Computed properties of InGa5TeSeS4 (Cm)

This crystal was derived from InGa5TeSe5 (Cm; itself made from GaSe by substitution) by replacing 80% of the Se by S in an ordered pattern.

Structure relaxed by r2SCAN+D3(BJ) in the program VASP. Also run on that structure: the hybrid HSE06+D3(BJ) (VASP). Relaxed separately: rev-vdW-DF2 (VASP).

Computing times, on virtual CPUs of a shared AMD EPYC server
Method | k-points | One run
r2SCAN+D3(BJ) (VASP) | 6×6×6 | not given
r2SCAN+D3(BJ) (GPAW) | 6×6×6 | 17 min on 8 CPUs
rev-vdW-DF2 (VASP) | 6×6×6 | not given
HSE06+D3(BJ) (VASP) | 4×4×4 | not given
One run is the wall time to compute the 12-atom cell from scratch, at fixed geometry with those k-points, plus any analysis of its bands, orbitals and charges, which differs between methods.

Spin-orbit coupling is left out of the properties listed below, though the crystal holds Te. The formation energy's elemental references include the S8 molecule.

The crystal is monoclinic, Cm (No. 8), with a = 16.393 Å, b = 3.745 Å, c = 11.862 Å, β = 126.2°. Its sites are Ga 2a (0.9372, 0, 0.0265), 2a (0.7352, 0, 0.3155), 2a (0.6018, 0, 0.3494), 2a (0.4094, 0, 0.6487), 2a (0.0662, 0, 0.9852); S 2a (0.9951, 0, 0.2580), 2a (0.2331, 0, 0.1907), 2a (0.6360, 0, 0.5667), 2a (0.5698, 0, 0.8649); Se 2a (0.9161, 0, 0.5202); In 2a (0.2619, 0, 0.6723); Te 2a (0.3022, 0, 0.9357).

Property | r2SCAN+D3(BJ) | HSE06+D3(BJ) | rev-vdW-DF2
Band gap (eV) | 1.59 | 2.06 | 0.93
Formation energy (eV/atom) | −0.691 | n/a | −0.594
Volume per atom (Å³) | 24.49 | n/a | 24.82
Harmonic-mean electron mass (m_e) | n/a | n/a | 0.147
Harmonic-mean hole mass (m_e) | 0.42 | n/a | 0.30

In r2SCAN+D3(BJ) the gap is nearly direct.

Its r2SCAN+D3(BJ) energy of mixing from InGa5TeSe5 and InGa5TeS5 in the Cm structure is −3 meV/atom.